Relaxed structures: YCl

In a sheet of YCl, a fraction x of the Cl atoms was replaced by I. Every composition used one cell of 12 atoms with 6 of these sites, and the atoms and the in-plane lattice relaxed.

A sheet of YCl, relaxed in PBEsol (GPAW):
12
Lattice="0 6.3264 0 -5.4788 -3.1632 0 0 0 19.3471" pbc="T T F"
Cl -3.653 -2.109 6.513
Cl -1.826 1.054 6.513
Cl 0 4.218 6.513
Y -1.826 -1.054 8.262
Y -3.653 2.109 8.262
Y 0 2.109 8.262
Y -3.653 0 11.085
Y 0 0 11.085
Y -1.826 3.163 11.085
Cl -3.653 -2.109 12.834
Cl -1.826 1.054 12.834
Cl 0 4.218 12.834

A sheet of Y3ICl2, relaxed in r2SCAN (VASP):
12
Lattice="0 6.6273 0 -5.7394 -3.3136 0 0 0 19.5935" pbc="T T F"
I -3.826 -2.209 6.152
Cl -1.913 1.105 6.732
Cl 0 4.418 6.699
Y -3.835 2.193 8.374
Y -0.01 2.225 8.374
Y -1.895 5.523 8.374
Y -3.845 -0.001 11.22
Y -5.73 3.298 11.22
Y -1.904 3.33 11.22
Cl -3.826 -2.209 12.861
Cl 0 4.418 12.895
I -1.913 1.105 13.442

A sheet of Y3ICl2, relaxed in PBEsol (GPAW):
12
Lattice="0 6.4326 0 -5.5708 -3.2163 0 0 0 19.5935" pbc="T T F"
I -3.714 -2.144 6.17
Cl -1.857 1.072 6.697
Cl 0 4.288 6.685
Y -3.718 2.13 8.39
Y -0.01 2.155 8.39
Y -1.843 5.364 8.39
Y -3.728 -0.004 11.204
Y -5.56 3.206 11.204
Y -1.853 3.231 11.204
Cl -3.714 -2.144 12.896
Cl 0 4.288 12.909
I -1.857 1.072 13.424

A sheet of Y3I2Cl, relaxed in r2SCAN (VASP):
12
Lattice="0 6.772 0 -5.8648 -3.386 0 0 0 19.8636" pbc="T T F"
I -3.91 -2.257 6.362
I -1.955 1.129 6.358
Cl 0 4.515 6.924
Y -5.863 -1.113 8.515
Y -3.925 2.251 8.515
Y -1.942 5.634 8.515
Y -3.895 0.006 11.349
Y -0.013 0.01 11.349
Y -1.957 3.37 11.349
Cl -1.955 1.129 12.94
I -3.91 -2.257 13.502
I 0 4.515 13.506

A sheet of Y3I2Cl, relaxed in PBEsol (GPAW):
12
Lattice="0 6.5686 0 -5.6886 -3.2843 0 0 0 19.8636" pbc="T T F"
I -3.792 -2.19 6.372
I -1.896 1.095 6.371
Cl 0 4.379 6.883
Y -3.81 2.179 8.533
Y 0 2.21 8.533
Y -1.879 5.464 8.533
Y -3.775 0.01 11.331
Y -0.018 0.01 11.331
Y -1.896 3.264 11.331
Cl -1.896 1.095 12.98
I -3.792 -2.19 13.491
I 0 4.379 13.493

A sheet of Y6I5Cl, relaxed in r2SCAN (VASP):
12
Lattice="0 6.8425 0 -5.9258 -3.4213 0 0 0 19.9986" pbc="T T F"
I -3.951 -2.281 6.516
I -1.975 1.14 6.516
I 0 4.562 6.505
Y -3.952 2.28 8.625
Y 0 2.283 8.625
Y -1.974 5.701 8.625
Y -3.971 0.012 11.451
Y -1.955 3.433 11.451
Y 0 6.819 11.451
Cl 0 4.562 13.046
I -3.951 -2.281 13.59
I -1.975 1.14 13.59

A sheet of Y6I5Cl, relaxed in PBEsol (GPAW):
12
Lattice="0 6.6437 0 -5.7536 -3.3219 0 0 0 19.9986" pbc="T T F"
I -3.836 -2.215 6.52
I -1.918 1.107 6.52
I 0 4.429 6.518
Y -1.917 -1.108 8.641
Y -3.836 2.214 8.641
Y 0 2.215 8.641
Y -3.857 0.013 11.43
Y -1.896 3.334 11.43
Y 0 6.619 11.43
Cl 0 4.429 13.07
I -3.836 -2.215 13.575
I -1.918 1.107 13.575

A sheet of YI, relaxed in r2SCAN (VASP):
12
Lattice="0 6.9147 0 -5.9883 -3.4573 0 0 0 20.1337" pbc="T T F"
I -3.992 -2.305 6.558
I -1.996 1.152 6.558
I 0 4.61 6.558
Y -1.996 -1.152 8.658
Y -3.992 2.305 8.658
Y 0 2.305 8.658
Y -3.992 0 11.475
Y 0 0 11.475
Y -1.996 3.457 11.475
I -3.992 -2.305 13.575
I -1.996 1.152 13.575
I 0 4.61 13.575

A sheet of YI, relaxed in PBEsol (GPAW):
12
Lattice="0 6.7126 0 -5.8133 -3.3563 0 0 0 20.1337" pbc="T T F"
I -3.876 -2.238 6.567
I -1.938 1.119 6.567
I 0 4.475 6.567
Y -1.938 -1.119 8.677
Y -3.876 2.238 8.677
Y 0 2.238 8.677
Y -3.876 0 11.456
Y 0 0 11.456
Y -1.938 3.356 11.456
I -3.876 -2.238 13.566
I -1.938 1.119 13.566
I 0 4.475 13.566
